Relaxed structures: HfS2

In HfS2, every Hf atom was replaced by Zr, Mo or Ta. Each began in the structure of HfS2, and the atoms and the lattice relaxed within its symmetry.

HfS2 (R-3m), relaxed in rVV10 (our DFT code):
{"group": "R-3m", "cell": {"a": 3.671, "c": 17.912}, "sites": [["Hf", "3a", 0, 0, 0], ["S", "6c", 0, 0, 0.2523]]}

HfS2 (R-3m), relaxed in vdW-DF3-opt1 (Quantum ESPRESSO):
{"group": "R-3m", "cell": {"a": 3.603, "c": 17.809}, "sites": [["Hf", "3a", 0, 0, 0], ["S", "6c", 0, 0, 0.252]]}

HfS2 (R-3m), relaxed in r2SCAN+rVV10 (our DFT code):
{"group": "R-3m", "cell": {"a": 3.633, "c": 18.02}, "sites": [["Hf", "3a", 0, 0, 0], ["S", "6c", 0, 0, 0.2536]]}

HfS2 (R-3m), relaxed in vdW-DF (SIESTA):
{"group": "R-3m", "cell": {"a": 3.691, "c": 18.797}, "sites": [["Hf", "3a", 0, 0, 0], ["S", "6c", 0, 0, 0.2561]]}

ZrS2 (R-3m), relaxed in rVV10 (our DFT code):
{"group": "R-3m", "cell": {"a": 3.707, "c": 17.865}, "sites": [["S", "6c", 0, 0, 0.2519], ["Zr", "3a", 0, 0, 0]]}

ZrS2 (R-3m), relaxed in vdW-DF (SIESTA):
{"group": "R-3m", "cell": {"a": 3.73, "c": 18.8}, "sites": [["S", "6c", 0, 0, 0.2557], ["Zr", "3a", 0, 0, 0]]}

MoS2 (R-3m), unstable to distortion according to a learned potential, relaxed in rVV10 (our DFT code):
{"group": "R-3m", "cell": {"a": 3.227, "c": 18.337}, "sites": [["Mo", "3a", 0, 0, 0], ["S", "6c", 0, 0, 0.2464]]}

MoS2 (R-3m), unstable to distortion according to a learned potential, relaxed in vdW-DF (SIESTA):
{"group": "R-3m", "cell": {"a": 3.288, "c": 19.123}, "sites": [["Mo", "3a", 0, 0, 0], ["S", "6c", 0, 0, 0.2511]]}

TaS2 (R-3m), relaxed in vdW-DF (SIESTA):
{"group": "R-3m", "cell": {"a": 3.44, "c": 18.952}, "sites": [["S", "6c", 0, 0, 0.2527], ["Ta", "3a", 0, 0, 0]]}

MoS2 (R-3m), held on the lattice of HfS2, spin-polarized, relaxed in rVV10 (our DFT code) (doubtful):
{"group": "R-3m", "cell": {"a": 3.672, "c": 17.91}, "sites": [["Mo", "3a", 0, 0, 0], ["S", "6c", 0, 0, 0.2582]]}

MoS2 (R-3m), held on the lattice of HfS2, spin-polarized, relaxed in r2SCAN+rVV10 (our DFT code):
{"group": "R-3m", "cell": {"a": 3.633, "c": 18.019}, "sites": [["Mo", "3a", 0, 0, 0], ["S", "6c", 0, 0, 0.2599]]}

MoS2 (R-3m), held on the lattice of HfS2, spin-polarized, relaxed in vdW-DF (SIESTA) (doubtful):
{"group": "R-3m", "cell": {"a": 3.691, "c": 18.796}, "sites": [["Mo", "3a", 0, 0, 0], ["S", "6c", 0, 0, 0.2598]]}
